Relaxed structures: HfSnS2Te2

In HfSnS2Te2, one S atom in 8 was replaced by Se or I. All runs used one cell of 24 atoms, in which the atoms and the lattice relaxed.

Se substituting for S in HfSnS2Te2 (P-3m1), 1 in 8, relaxed in r2SCAN+D3(BJ):
{"group": "P3m1", "cell": {"a": 7.617, "c": 12.715}, "sites": [["Hf", "1c", "2/3", "1/3", 0.5018], ["Hf", "3d", 0.1667, 0.3334, 0.501], ["S", "1b", "1/3", "2/3", 0.8859], ["S", "3d", 0, 0.5, 0.1094], ["S", "3d", 0.3335, 0.1668, 0.8864], ["Se", "1a", 0, 0, 0.1216], ["Sn", "1c", "2/3", "1/3", 0.9978], ["Sn", "3d", 0.1678, 0.3355, 0.9979], ["Te", "1a", 0, 0, 0.644], ["Te", "1b", "1/3", "2/3", 0.3575], ["Te", "3d", 0.0004, 0.5002, 0.6443], ["Te", "3d", 0.3342, 0.1671, 0.3582]]}

Se substituting for S in HfSnS2Te2 (P-3m1), 1 in 8, relaxed in rVV10:
{"group": "P3m1", "cell": {"a": 7.756, "c": 12.59}, "sites": [["Hf", "1c", "2/3", "1/3", 0.5021], ["Hf", "3d", 0.1668, 0.3335, 0.501], ["S", "1b", "1/3", "2/3", 0.8814], ["S", "3d", 0, 0.5, 0.1137], ["S", "3d", 0.334, 0.167, 0.8818], ["Se", "1a", 0, 0, 0.1264], ["Sn", "1c", "2/3", "1/3", 0.9979], ["Sn", "3d", 0.1678, 0.3357, 0.9978], ["Te", "1a", 0, 0, 0.6472], ["Te", "1b", "1/3", "2/3", 0.3542], ["Te", "3d", 0.0004, 0.5002, 0.6476], ["Te", "3d", 0.3344, 0.1672, 0.3551]]}

I substituting for S in HfSnS2Te2 (P-3m1), 1 in 8, relaxed in r2SCAN+D3(BJ):
{"group": "P3m1", "cell": {"a": 7.695, "c": 13.033}, "sites": [["Hf", "1c", "2/3", "1/3", 0.5089], ["Hf", "3d", 0.1669, 0.3338, 0.5065], ["I", "1a", 0, 0, 0.1368], ["S", "1b", "1/3", "2/3", 0.8738], ["S", "3d", 0.3364, 0.1682, 0.8844], ["S", "3d", 0.5004, 0.0008, 0.1002], ["Sn", "1c", "2/3", "1/3", 0.9949], ["Sn", "3d", 0.1739, 0.3477, 0.9859], ["Te", "1a", 0, 0, 0.6444], ["Te", "1b", "1/3", "2/3", 0.367], ["Te", "3d", 0.0007, 0.5004, 0.6451], ["Te", "3d", 0.336, 0.168, 0.3694]]}

I substituting for S in HfSnS2Te2 (P-3m1), 1 in 8, relaxed in rVV10:
{"group": "P3m1", "cell": {"a": 7.817, "c": 12.922}, "sites": [["Hf", "1c", "2/3", "1/3", 0.5098], ["Hf", "3d", 0.1669, 0.3338, 0.5065], ["I", "1a", 0, 0, 0.1413], ["S", "1b", "1/3", "2/3", 0.8691], ["S", "3d", 0.3374, 0.1687, 0.8795], ["S", "3d", 0.5004, 0.0008, 0.1048], ["Sn", "1c", "2/3", "1/3", 0.9958], ["Sn", "3d", 0.1738, 0.3476, 0.9852], ["Te", "1a", 0, 0, 0.6478], ["Te", "1b", "1/3", "2/3", 0.3633], ["Te", "3d", 0.001, 0.5005, 0.6486], ["Te", "3d", 0.337, 0.1685, 0.3665]]}
